Relaxed structures: SrPbTi2O6

In SrPbTi2O6, every Ti atom was replaced by Zr or Hf. Each began in the structure of SrPbTi2O6, and the atoms and the lattice relaxed within its symmetry.

SrPbTi2O6 (P4/mmm), unstable to distortion according to a learned potential, relaxed in r2SCAN (VASP):
{"group": "P4/mmm", "cell": {"a": 3.925, "c": 7.858}, "sites": [["O", "1c", 0.5, 0.5, 0], ["O", "1d", 0.5, 0.5, 0.5], ["O", "4i", 0, 0.5, 0.2453], ["Pb", "1b", 0, 0, 0.5], ["Sr", "1a", 0, 0, 0], ["Ti", "2h", 0.5, 0.5, 0.2484]]}

SrPbTi2O6 (P4/mmm), unstable to distortion according to a learned potential, relaxed in PW91 (SIESTA):
{"group": "P4/mmm", "cell": {"a": 3.953, "c": 7.917}, "sites": [["O", "1c", 0.5, 0.5, 0], ["O", "1d", 0.5, 0.5, 0.5], ["O", "4i", 0, 0.5, 0.2443], ["Pb", "1b", 0, 0, 0.5], ["Sr", "1a", 0, 0, 0], ["Ti", "2h", 0.5, 0.5, 0.2479]]}

SrPbZr2O6 (P4/mmm), unstable to distortion according to a learned potential, relaxed in r2SCAN (VASP):
{"group": "P4/mmm", "cell": {"a": 4.155, "c": 8.314}, "sites": [["O", "1c", 0.5, 0.5, 0], ["O", "1d", 0.5, 0.5, 0.5], ["O", "4i", 0, 0.5, 0.2444], ["Pb", "1b", 0, 0, 0.5], ["Sr", "1a", 0, 0, 0], ["Zr", "2h", 0.5, 0.5, 0.2491]]}

SrPbZr2O6 (P4/mmm), unstable to distortion according to a learned potential, relaxed in PW91 (SIESTA):
{"group": "P4/mmm", "cell": {"a": 4.179, "c": 8.364}, "sites": [["O", "1c", 0.5, 0.5, 0], ["O", "1d", 0.5, 0.5, 0.5], ["O", "4i", 0, 0.5, 0.2433], ["Pb", "1b", 0, 0, 0.5], ["Sr", "1a", 0, 0, 0], ["Zr", "2h", 0.5, 0.5, 0.2487]]}

SrPbHf2O6 (P4/mmm), unstable to distortion according to a learned potential, relaxed in r2SCAN (VASP):
{"group": "P4/mmm", "cell": {"a": 4.111, "c": 8.226}, "sites": [["Hf", "2h", 0.5, 0.5, 0.2491], ["O", "1c", 0.5, 0.5, 0], ["O", "1d", 0.5, 0.5, 0.5], ["O", "4i", 0, 0.5, 0.2449], ["Pb", "1b", 0, 0, 0.5], ["Sr", "1a", 0, 0, 0]]}

SrPbHf2O6 (P4/mmm), unstable to distortion according to a learned potential, relaxed in PW91 (SIESTA):
{"group": "P4/mmm", "cell": {"a": 4.149, "c": 8.304}, "sites": [["Hf", "2h", 0.5, 0.5, 0.2489], ["O", "1c", 0.5, 0.5, 0], ["O", "1d", 0.5, 0.5, 0.5], ["O", "4i", 0, 0.5, 0.2439], ["Pb", "1b", 0, 0, 0.5], ["Sr", "1a", 0, 0, 0]]}

SrPbHf2O6 (P4/mmm), held on the lattice of SrPbTi2O6, relaxed in r2SCAN (VASP):
{"group": "P4/mmm", "cell": {"a": 3.925, "c": 7.858}, "sites": [["Hf", "2h", 0.5, 0.5, 0.2493], ["O", "1c", 0.5, 0.5, 0], ["O", "1d", 0.5, 0.5, 0.5], ["O", "4i", 0, 0.5, 0.243], ["Pb", "1b", 0, 0, 0.5], ["Sr", "1a", 0, 0, 0]]}

SrPbHf2O6 (P4/mmm), held on the lattice of SrPbTi2O6, relaxed in PBE (Quantum ESPRESSO):
{"group": "P4/mmm", "cell": {"a": 3.951, "c": 7.909}, "sites": [["Hf", "2h", 0.5, 0.5, 0.2492], ["O", "1c", 0.5, 0.5, 0], ["O", "1d", 0.5, 0.5, 0.5], ["O", "4i", 0, 0.5, 0.242], ["Pb", "1b", 0, 0, 0.5], ["Sr", "1a", 0, 0, 0]]}

SrPbHf2O6 (P4/mmm), held on the lattice of SrPbTi2O6, relaxed in PW91 (SIESTA):
{"group": "P4/mmm", "cell": {"a": 3.953, "c": 7.917}, "sites": [["Hf", "2h", 0.5, 0.5, 0.2491], ["O", "1c", 0.5, 0.5, 0], ["O", "1d", 0.5, 0.5, 0.5], ["O", "4i", 0, 0.5, 0.2419], ["Pb", "1b", 0, 0, 0.5], ["Sr", "1a", 0, 0, 0]]}
